Crystal record: Cd4Hg2SeTe5 (P3m1)

The starting structure is that of CdTe (F-43m), with 1/6 of the Te replaced by Se and 1/3 of the Cd replaced by Hg in one ordered arrangement.

VASP relaxed the cell in PBEsol, with PBE PAW potentials (Se, Cd, Te, Hg), a 450 eV cutoff, Gaussian smearing of 0.02 eV. A copy was also relaxed with the machine-learned potential MACE-MPA-0.

Computing times, on virtual CPUs of a shared server
Method | k-points | One run
PBEsol (VASP) | 7×7×1 | 5.6 min on 1 CPU
MACE-MPA-0 | n/a | under 1 s on 1 CPU
One run is the wall time to compute the 12-atom cell from scratch, at fixed geometry with those k-points, plus any analysis of its bands, orbitals and charges, which differs between methods.

Method | Formation energy (eV/atom) | Volume per atom (Å³) | Bulk modulus (GPa)
PBEsol | −0.314 | 33.35 | n/a
MACE-MPA-0 | −0.402 | 35.79 | 35

It has no band gap in PBEsol.

At 0 K, MACE-MPA-0 finds no imaginary vibration in a supercell of 48 atoms.

Trigonal, P3m1 (No. 156), with a = 4.553 Å, c = 22.285 Å
Se 1b (1/3, 2/3, 0.0395)
Cd 1a (0, 0, 0.0084), 1b (1/3, 2/3, 0.6680), 1a (0, 0, 0.4983), 1c (2/3, 1/3, 0.3289)
Te 1a (0, 0, 0.8815), 1c (2/3, 1/3, 0.7113), 1b (1/3, 2/3, 0.5418), 1a (0, 0, 0.3723), 1c (2/3, 1/3, 0.2029)
Hg 1c (2/3, 1/3, 0.8376), 1b (1/3, 2/3, 0.1593)